Relaxed structures: Fe5RuPd4

Biaxial strain was applied to Fe5RuPd4 in the (100) plane. Positive strain is tensile. Indices refer to the conventional cell of the ordered crystal (Cmmm). On the tetragonal axes of the simpler crystal in which Ru and Pd aren't told apart, (100) is of the type {110}. The atoms and the rest of the lattice relaxed, so that the only stress is the imposed one.

Fe5RuPd4 (Cmmm), -1% biaxial strain in the (100) plane, spin-polarized, relaxed in PBEsol (VASP):
{"group": "Cmmm", "cell": {"a": 3.803, "b": 18.578, "c": 3.631}, "sites": [["Fe", "2b", 0, 0.5, 0], ["Fe", "4i", 0, 0.0962, 0], ["Fe", "4i", 0, 0.3002, 0], ["Pd", "4j", 0, 0.1996, 0.5], ["Pd", "4j", 0, 0.4006, 0.5], ["Ru", "2d", 0, 0, 0.5]]}

Fe5RuPd4 (Cmmm), -2% biaxial strain in the (100) plane, spin-polarized, relaxed in PBEsol (VASP):
{"group": "Cmmm", "cell": {"a": 3.848, "b": 18.39, "c": 3.594}, "sites": [["Fe", "2b", 0, 0.5, 0], ["Fe", "4i", 0, 0.0963, 0], ["Fe", "4i", 0, 0.3, 0], ["Pd", "4j", 0, 0.1996, 0.5], ["Pd", "4j", 0, 0.4004, 0.5], ["Ru", "2d", 0, 0, 0.5]]}

Fe5RuPd4 (Cmmm), -3% biaxial strain in the (100) plane, spin-polarized, relaxed in PBEsol (VASP):
{"group": "Cmmm", "cell": {"a": 3.894, "b": 18.202, "c": 3.557}, "sites": [["Fe", "2b", 0, 0.5, 0], ["Fe", "4i", 0, 0.0964, 0], ["Fe", "4i", 0, 0.2998, 0], ["Pd", "4j", 0, 0.1996, 0.5], ["Pd", "4j", 0, 0.4002, 0.5], ["Ru", "2d", 0, 0, 0.5]]}

Fe5RuPd4 (Cmmm), -3% biaxial strain in the (100) plane, other dimensions held, spin-polarized, relaxed in PBEsol (VASP):
{"group": "Cmmm", "cell": {"a": 3.757, "b": 18.202, "c": 3.557}, "sites": [["Fe", "2b", 0, 0.5, 0], ["Fe", "4i", 0, 0.0965, 0], ["Fe", "4i", 0, 0.3001, 0], ["Pd", "4j", 0, 0.1996, 0.5], ["Pd", "4j", 0, 0.4005, 0.5], ["Ru", "2d", 0, 0, 0.5]]}
